Orthorhombic LaAl2GaN4 from first principles

This crystal was modelled from YIn2GaN4 (Pmm2; itself made from GaAlN2 by substitution) by replacing In by Al, then replacing Y by La.

r2SCAN: meta-GGA DFT (our DFT code), gave the structure
HSE06: hybrid DFT (VASP), at the r2SCAN geometry
PBEsol: plane-wave DFT (our DFT code), relaxed for itself

Computing times, on virtual CPUs of a shared Intel Xeon server
Method | k-points | One run
r2SCAN (our DFT code) | 8×4×6 | 2.5 min on 1 CPU
PBEsol (our DFT code) | 8×4×6 | 54 s on 1 CPU
rMS-RPBEl (VASP) | 8×4×6 | not given
r2SCAN+D3(BJ) (our DFT code) | 8×4×6 | 5.2 min on 2 CPUs
HSE06 (VASP) | 4×2×3 | not given
r2SCANh (our DFT code) | 4×2×3 | 1.7 min on 1 CPU
RPA@r2SCAN (VASP) | n/a | not given
One run is the wall time to compute the 8-atom cell from scratch, at fixed geometry with those k-points, plus any analysis of its bands, orbitals and charges, which differs between methods. The RPA's time for a cell covers about twenty starts of its program, on the primitive cell and several k-meshes, which count as one run.

data_LaAl2GaN4
_symmetry_space_group_name_H-M 'Pmm2'
_symmetry_Int_Tables_number 25
_cell_length_a 3.308
_cell_length_b 6.872
_cell_length_c 4.525
_cell_angle_alpha 90
_cell_angle_beta 90
_cell_angle_gamma 90
loop_
_atom_site_label
_atom_site_fract_x
_atom_site_fract_y
_atom_site_fract_z
N1 0 0.2126 0.2901
N2 0.5 0 0.7634
N3 0.5 0.5 0.6307
Ga1 0 0 0.0125
La1 0 0.5 0.0131
Al1 0.5 0.2272 0.5001

La has 4 N at 2.34 to 2.39 Å; Al has 4 N at 1.91 to 1.97 Å; Ga has 4 N at 1.93 to 2.00 Å.

At 0 K, r2SCAN finds no imaginary vibration at the zone centre. The RPA's numerical error is about 5 meV per atom in a crystal with a clear gap and 15 in one without, or at times three times that, so it doesn't resolve smaller differences. In RPA@r2SCAN (VASP), at the r2SCAN geometry, this crystal's formation energy from the elements is −1.041 eV/atom.

Property | Method and value
Band gap (eV) | r2SCAN gives 1.25, HSE06 gives 1.95, PBEsol gives 0.87
Formation energy (eV/atom) | r2SCAN gives −1.116, PBEsol gives −1.006
Volume per atom (Å³) | r2SCAN gives 12.86, PBEsol gives 12.78
Mean static permittivity | r2SCAN gives 14.5, PBEsol gives 15.2
Bulk modulus (GPa) | PBEsol gives 152
Harmonic-mean electron mass (m_e) | r2SCAN gives 0.431, PBEsol gives 0.346

In r2SCAN the gap is indirect; the valence edge is mainly N p.